Relaxed structures: AuTlBr4

In AuTlBr4, a fraction x of the Br atoms was replaced by I. Every composition used one cell of 12 atoms with 8 of these sites, and the atoms and the lattice relaxed.

AuTlBr4 (C2/m), relaxed in vdW-DF-C09 (SIESTA):
{"group": "C2/m", "cell": {"a": 7.451, "b": 12.649, "c": 3.996, "beta": 107.42}, "sites": [["Au", "2b", 0, 0.5, 0], ["Br", "8j", 0.2193, 0.3591, 0.3242], ["Tl", "2a", 0, 0, 0]]}

Au2Tl2I3Br5 (P1), relaxed in rVV10 (our DFT code):
12
Lattice="6.7427 4.1551 0.2233 -4.4264 2.0385 -6.7311 -4.1024 2.2095 6.5781" pbc="T T T"
Tl -4.397 2.063 -6.604
I -2.398 1.691 -2.014
I 0.709 6.764 -1.864
Br 1.628 2.458 -1.694
Br -3.381 5.951 -1.683
Tl -0.867 4.179 0.046
Au 2.486 6.27 0.08
Au 3.345 2.103 0.165
Br -2.535 1.721 1.694
Br 0.691 6.607 1.838
Br 1.565 2.556 1.878
I -3.46 5.848 2

AuTlI2Br2 (C2/c), relaxed in rVV10 (our DFT code):
{"group": "C2/c", "cell": {"a": 9.613, "b": 13.424, "c": 7.903, "beta": 121.43}, "sites": [["Au", "4e", 0, 0.2571, 0.25], ["Br", "8f", 0.1544, 0.1236, 0.1846], ["I", "8f", 0.1717, 0.3991, 0.201], ["Tl", "4e", 0, 0.2568, 0.75]]}

AuTlI2Br2 (C2/c), relaxed in vdW-DF-C09 (SIESTA):
{"group": "C2/c", "cell": {"a": 9.404, "b": 13.273, "c": 7.566, "beta": 123.25}, "sites": [["Au", "4e", 0, 0.254, 0.25], ["Br", "8f", 0.1603, 0.1201, 0.1877], ["I", "8f", 0.1747, 0.3997, 0.2031], ["Tl", "4e", 0, 0.2549, 0.75]]}

AuTlI3Br (Cc), relaxed in rVV10 (our DFT code):
{"group": "Cc", "cell": {"a": 9.767, "b": 13.77, "c": 8.055, "beta": 122.12}, "sites": [["Au", "4a", 0.2471, 0.2466, 0.9995], ["Br", "4a", 0.0917, 0.3753, 0.0624], ["I", "4a", 0.0874, 0.1054, 0.064], ["I", "4a", 0.4051, 0.3881, 0.9342], ["I", "4a", 0.4147, 0.1098, 0.9439], ["Tl", "4a", 0.2539, 0.2478, 0.4959]]}

AuTlI4 (C2/m), relaxed in r2SCAN+rVV10 (our DFT code):
{"group": "C2/m", "cell": {"a": 8.09, "b": 13.937, "c": 4.411, "beta": 109.03}, "sites": [["Au", "2b", 0, 0.5, 0], ["I", "8j", 0.2202, 0.3652, 0.3188], ["Tl", "2a", 0, 0, 0]]}

AuTlI4 (C2/m), relaxed in rVV10 (our DFT code):
{"group": "C2/m", "cell": {"a": 8.156, "b": 13.945, "c": 4.435, "beta": 108.77}, "sites": [["Au", "2b", 0, 0.5, 0], ["I", "8j", 0.2231, 0.3624, 0.3226], ["Tl", "2a", 0, 0, 0]]}
